Monoclinic IrPt7Si8 from first principles

The starting structure is that of PtSi (Pnma), with 1/8 of the Pt replaced by Ir in one ordered arrangement.

Structure relaxed by r2SCAN in the program VASP. Relaxed separately: the machine-learned potential MACE-MPA-0.

Computing times, on virtual CPUs of a shared server
Method | k-points | One run
r2SCAN (VASP) | 6×5×6 | not given
r2SCAN (GPAW) | 6×5×6 | 9.9 min on 8 CPUs
r2SCAN+rVV10 (VASP) | 6×5×6 | not given
MACE-MPA-0 | n/a | under 1 s on 1 CPU
One run is the wall time to compute the 16-atom cell from scratch, at fixed geometry with those k-points, plus any analysis of its bands, orbitals and charges, which differs between methods.

The density of states is a broadened average over interpolated bands, and can be 20% or more from the value at the Fermi level itself.

The crystal is monoclinic (Pm). Its primitive cell in extended XYZ format, in Å:
16
Lattice="0 -0.0209 5.5669 7.1964 0 0 0 5.9714 0" pbc="T T T"
Si 5.419 0.489 3.804
Si 0 5.491 1.754
Si 5.417 2.483 0.969
Si 0 3.43 4.604
Si 1.777 0.489 3.804
Si 3.598 5.473 1.806
Si 1.779 2.483 0.969
Si 3.598 3.456 4.579
Ir 0 1.174 0.014
Pt 5.408 4.137 2.751
Pt 0 1.813 2.797
Pt 5.398 4.792 5.541
Pt 1.788 4.137 2.751
Pt 3.598 1.814 2.816
Pt 1.799 4.792 5.541
Pt 3.598 1.152 0.036

Method | Formation energy (eV/atom) | Volume per atom (Å³) | Bulk modulus (GPa) | Density of states within 0.4 eV of E_F (states/eV per atom)
r2SCAN | −0.717 | 14.95 | n/a | 0.22
MACE-MPA-0 | −0.700 | 15.10 | 199 | n/a

It has no band gap in r2SCAN.

At 0 K, MACE-MPA-0 finds no imaginary vibration in a supercell of 64 atoms.